Monoclinic Ag2HgGeSeTe3 from first principles

The starting structure is a calculated one from the Open Quantum Materials Database.

r2SCAN: meta-GGA DFT (our DFT code), gave the structure
HSE06: hybrid DFT (our DFT code), at the r2SCAN geometry
PBEsol: plane-wave DFT (our DFT code), relaxed for itself
PET-MAD-S 1.6: machine-learned potential, relaxed for itself

Computing times, on virtual CPUs of a shared Intel Xeon server
Method | k-points | One run
r2SCAN (our DFT code) | 7×7×7 | 2.6 min on 8 CPUs
r2SCAN (VASP) | 7×7×7 | not given
PBEsol (our DFT code) | 7×7×7 | 1.8 min on 8 CPUs
HSE06 (our DFT code) | 7×7×7 | 5 min on 16 CPUs
PET-MAD-S 1.6 | n/a | under 1 s on 1 CPU
One run is the wall time to compute the 8-atom cell from scratch, at fixed geometry with those k-points, plus any analysis of its bands, orbitals and charges, which differs between methods.

Spin-orbit coupling is left out of the properties listed below, though the crystal holds Hg and Te. The density of states is a broadened average over interpolated bands, and can be 20% or more from the value at the Fermi level itself.

Band gap (eV): r2SCAN gives 0.09, HSE06 gives 0.42, PBEsol gives 0.00
Formation energy (eV/atom): r2SCAN gives −0.152, PBEsol gives −0.081, PET-MAD-S 1.6 gives −0.155
Volume per atom (Å³): r2SCAN gives 30.68, PBEsol gives 29.74, PET-MAD-S 1.6 gives 30.80
Bulk modulus (GPa): PET-MAD-S 1.6 gives 43
Density of states at E_F (states/eV per atom): PBEsol gives 0.09

The r2SCAN gap is so narrow that the bands may be crossed or inverted.

At 0 K, PET-MAD-S 1.6 finds no imaginary vibration in a supercell of 64 atoms.

The crystal is monoclinic (Cm). Its primitive cell in POSCAR format:
Ag2HgGeSeTe3
1.0
4.4359 -4.4479 0.0046
4.4359 4.4479 0.0046
-4.3635 0 6.2159
Ge Se Ag Te Hg
1 1 2 3 1
Direct
0.0076 0.0076 0.4739
0.1258 0.1258 0.261
0.7533 0.2145 0.0009
0.2145 0.7533 0.0009
0.6444 0.6444 0.2167
0.8783 0.3395 0.7346
0.3395 0.8783 0.7346
0.5313 0.5313 0.4986